Relaxed structures: Sc2BiSe

In Sc2BiSe, a fraction x of the Bi atoms was replaced by Sb. Every composition used one cell of 12 atoms with 3 of these sites, and the atoms and the lattice relaxed.

Sc2BiSe (C2/m), relaxed in r2SCAN (our DFT code):
{"group": "C2/m", "cell": {"a": 6.969, "b": 4.025, "c": 7.106, "beta": 109.09}, "sites": [["Bi", "2a", 0, 0, 0], ["Sc", "4i", 0.2419, 0, 0.7254], ["Se", "2d", 0, 0.5, 0.5]]}

Sc2BiSe (C2/m), relaxed in PBEsol (our DFT code):
{"group": "C2/m", "cell": {"a": 6.859, "b": 3.961, "c": 7.058, "beta": 108.91}, "sites": [["Bi", "2a", 0, 0, 0], ["Sc", "4i", 0.2404, 0, 0.721], ["Se", "2d", 0, 0.5, 0.5]]}

Sc2BiSe (C2/m), relaxed in LDA (VASP):
{"group": "C2/m", "cell": {"a": 6.792, "b": 3.923, "c": 7.009, "beta": 108.85}, "sites": [["Bi", "2a", 0, 0, 0], ["Sc", "4i", 0.2399, 0, 0.7196], ["Se", "2d", 0, 0.5, 0.5]]}

Sc2BiSe (C2/m), relaxed in optPBE-vdW (VASP):
{"group": "C2/m", "cell": {"a": 7.006, "b": 4.045, "c": 7.161, "beta": 109.04}, "sites": [["Bi", "2a", 0, 0, 0], ["Sc", "4i", 0.2414, 0, 0.7241], ["Se", "2d", 0, 0.5, 0.5]]}

Sc2BiSe (C2/m), relaxed in r2SCAN+D3(BJ)+SOC (our DFT code):
{"group": "C2/m", "cell": {"a": 6.912, "b": 3.993, "c": 7.053, "beta": 109.08}, "sites": [["Bi", "2a", 0, 0, 0], ["Sc", "4i", 0.2415, 0, 0.7247], ["Se", "2d", 0, 0.5, 0.5]]}

Sc2BiSe (C2/m), relaxed in HSE06 (our DFT code):
{"group": "C2/m", "cell": {"a": 6.955, "b": 4.017, "c": 7.067, "beta": 109.18}, "sites": [["Bi", "2a", 0, 0, 0], ["Sc", "4i", 0.242, 0, 0.7257], ["Se", "2d", 0, 0.5, 0.5]]}

Sc6Bi2SbSe3 (C2/m), relaxed in PBEsol (our DFT code):
{"group": "C2/m", "cell": {"a": 6.848, "b": 11.862, "c": 7.011, "beta": 109.02}, "sites": [["Bi", "4g", 0, 0.3338, 0], ["Sb", "2a", 0, 0, 0], ["Sc", "4i", 0.2354, 0, 0.7239], ["Sc", "8j", 0.2447, 0.3361, 0.7251], ["Se", "2d", 0, 0.5, 0.5], ["Se", "4h", 0, 0.1687, 0.5]]}

Sc6Bi2SbSe3 (C2/m), relaxed in LDA (VASP):
{"group": "C2/m", "cell": {"a": 6.781, "b": 11.747, "c": 6.961, "beta": 108.96}, "sites": [["Bi", "4g", 0, 0.3339, 0], ["Sb", "2a", 0, 0, 0], ["Sc", "4i", 0.2351, 0, 0.7224], ["Sc", "8j", 0.2442, 0.336, 0.7238], ["Se", "2d", 0, 0.5, 0.5], ["Se", "4h", 0, 0.1687, 0.5]]}

Sc6Bi2SbSe3 (C2/m), relaxed in optPBE-vdW (VASP):
{"group": "C2/m", "cell": {"a": 6.994, "b": 12.113, "c": 7.117, "beta": 109.13}, "sites": [["Bi", "4g", 0, 0.3337, 0], ["Sb", "2a", 0, 0, 0], ["Sc", "4i", 0.2363, 0, 0.7273], ["Sc", "8j", 0.2458, 0.3363, 0.7282], ["Se", "2d", 0, 0.5, 0.5], ["Se", "4h", 0, 0.1685, 0.5]]}

Sc6Bi2SbSe3 (C2/m), relaxed in r2SCAN+D3(BJ)+SOC (our DFT code):
{"group": "C2/m", "cell": {"a": 6.902, "b": 11.96, "c": 7.015, "beta": 109.16}, "sites": [["Bi", "4g", 0, 0.3337, 0], ["Sb", "2a", 0, 0, 0], ["Sc", "4i", 0.2366, 0, 0.7279], ["Sc", "8j", 0.2457, 0.3362, 0.7287], ["Se", "2d", 0, 0.5, 0.5], ["Se", "4h", 0, 0.1684, 0.5]]}

Sc6Bi2SbSe3 (C2/m), relaxed in HSE06 (our DFT code):
{"group": "C2/m", "cell": {"a": 6.944, "b": 12.028, "c": 7.026, "beta": 109.28}, "sites": [["Bi", "4g", 0, 0.3337, 0], ["Sb", "2a", 0, 0, 0], ["Sc", "4i", 0.2365, 0, 0.7289], ["Sc", "8j", 0.2464, 0.3364, 0.7295], ["Se", "2d", 0, 0.5, 0.5], ["Se", "4h", 0, 0.1685, 0.5]]}

Sc6BiSb2Se3 (C2/m), relaxed in PBEsol (our DFT code):
{"group": "C2/m", "cell": {"a": 6.832, "b": 11.838, "c": 6.968, "beta": 109.1}, "sites": [["Bi", "2a", 0, 0, 0], ["Sb", "4g", 0, 0.3328, 0], ["Sc", "4i", 0.249, 0, 0.7292], ["Sc", "8j", 0.2397, 0.3305, 0.7279], ["Se", "2d", 0, 0.5, 0.5], ["Se", "4h", 0, 0.1647, 0.5]]}

Sc6BiSb2Se3 (C2/m), relaxed in r2SCAN+D3(BJ)+SOC (our DFT code):
{"group": "C2/m", "cell": {"a": 6.889, "b": 11.937, "c": 6.98, "beta": 109.22}, "sites": [["Bi", "2a", 0, 0, 0], ["Sb", "4g", 0, 0.333, 0], ["Sc", "4i", 0.2497, 0, 0.7324], ["Sc", "8j", 0.2408, 0.3305, 0.7317], ["Se", "2d", 0, 0.5, 0.5], ["Se", "4h", 0, 0.165, 0.5]]}

Sc2SbSe (C2/m), relaxed in r2SCAN (our DFT code):
{"group": "C2/m", "cell": {"a": 6.928, "b": 4.001, "c": 6.99, "beta": 109.29}, "sites": [["Sb", "2a", 0, 0, 0], ["Sc", "4i", 0.2453, 0, 0.7365], ["Se", "2d", 0, 0.5, 0.5]]}

Sc2SbSe (C2/m), relaxed in PBEsol (our DFT code):
{"group": "C2/m", "cell": {"a": 6.815, "b": 3.937, "c": 6.927, "beta": 109.16}, "sites": [["Sb", "2a", 0, 0, 0], ["Sc", "4i", 0.244, 0, 0.7319], ["Se", "2d", 0, 0.5, 0.5]]}

Sc2SbSe (C2/m), relaxed in LDA (VASP):
{"group": "C2/m", "cell": {"a": 6.748, "b": 3.899, "c": 6.876, "beta": 109.11}, "sites": [["Sb", "2a", 0, 0, 0], ["Sc", "4i", 0.2436, 0, 0.7306], ["Se", "2d", 0, 0.5, 0.5]]}

Sc2SbSe (C2/m), relaxed in optPBE-vdW (VASP):
{"group": "C2/m", "cell": {"a": 6.961, "b": 4.021, "c": 7.037, "beta": 109.26}, "sites": [["Sb", "2a", 0, 0, 0], ["Sc", "4i", 0.245, 0, 0.7353], ["Se", "2d", 0, 0.5, 0.5]]}

Sc2SbSe (C2/m), relaxed in r2SCAN+D3(BJ)+SOC (our DFT code):
{"group": "C2/m", "cell": {"a": 6.875, "b": 3.972, "c": 6.947, "beta": 109.25}, "sites": [["Sb", "2a", 0, 0, 0], ["Sc", "4i", 0.245, 0, 0.7356], ["Se", "2d", 0, 0.5, 0.5]]}
